Computed properties of V7Co (Im-3m)

The starting structure is a calculated one, made by putting other elements into a structure from the Materials Project or the Crystallography Open Database and relaxing it with the learned potential PET-OMat.

Method
r2SCAN: meta-GGA DFT (our DFT code), gave the structure
HSE06: hybrid DFT (our DFT code), relaxed for itself
PBEsol: plane-wave DFT (our DFT code), relaxed for itself

Computing times, on virtual CPUs of a shared AMD EPYC server
Method | k-points | One run
r2SCAN (our DFT code) | 9×9×9 | 28 s on 1 CPU
r2SCAN (VASP) | 9×9×9 | not given
PBEsol (our DFT code) | 9×9×9 | 18 s on 1 CPU
r2SCAN-L (VASP) | 9×9×9 | not given
r2SCAN+rVV10 (our DFT code) | 9×9×9 | 19 s on 1 CPU
HSE06 (our DFT code) | 7×7×7 | 30 s on 6 CPUs
HISS (our DFT code) | 7×7×7 | 30 s on 6 CPUs
RPA@r2SCAN (VASP) | n/a | not given
PBEsol+DMFT (w2dynamics) | 12×12×12 | not given
One run is the wall time to compute the 8-atom cell from scratch, at fixed geometry with those k-points, plus any analysis of its bands, orbitals and charges, which differs between methods. The RPA's time for a cell covers about twenty starts of its program, on the primitive cell and several k-meshes, which count as one run. DMFT's k-points and times are for primitive cells, which can have fewer atoms, and one run covers its bands and all the iterations of its loop.

The properties listed below are for a state with no moment on Co. HSE06 tends to make a metal's bands too wide and its moments too large, so a GGA is often nearer to measurement. The density of states is a broadened average over interpolated bands, and can be 20% or more from the value at the Fermi level itself.

Structure
The crystal is cubic (Im-3m). Its primitive cell in fractional coordinates:
a, b, c = 5.089, 5.089, 5.089 Å; α, β, γ = 109.47°, 109.47°, 109.47°
V 0 0.5 0.5
V 0.5 0 0.5
V 0.5 0.5 0
V 0.5 0.5 0.5
V 0.5 0 0
V 0 0 0.5
V 0 0.5 0
Co 0 0 0

Stability
At 0 K, PBEsol finds no imaginary vibration at the zone centre. The RPA's numerical error is about 5 meV per atom in a crystal with a clear gap and 15 in one without, or at times three times that, so it doesn't resolve smaller differences. Its formation energies count from magnetic elements whose own energies can be 0.1 to 0.2 eV per atom off. In RPA@r2SCAN (VASP), at the r2SCAN geometry, this crystal's formation energy from the elements is −0.045 eV/atom.

Properties
Property | Method and value
Formation energy (eV/atom) | r2SCAN gives −0.057, HSE06 gives −0.020, PBEsol gives −0.088
Volume per atom (Å³) | r2SCAN gives 12.68, HSE06 gives 12.47, PBEsol gives 12.41
Density of states at E_F (states/eV per atom) | r2SCAN gives 1.23, HSE06 gives 0.88, PBEsol gives 1.26
Highest phonon at Γ (cm⁻¹) | PBEsol gives 301

It has no band gap in r2SCAN, and the states at the Fermi level are mainly V d. It has none in HSE06 or HISS either. Dynamical mean-field theory (PBEsol+DMFT in w2dynamics; U = 7.3 eV and J = 0.88 eV on Co d; U = 4.9 eV and J = 0.64 eV on V d) describes the paramagnet at 600 K. Such results depend on U and J. The paramagnet is a Fermi liquid. It has a mass enhancement of 1.3 and no large unscreened d moment.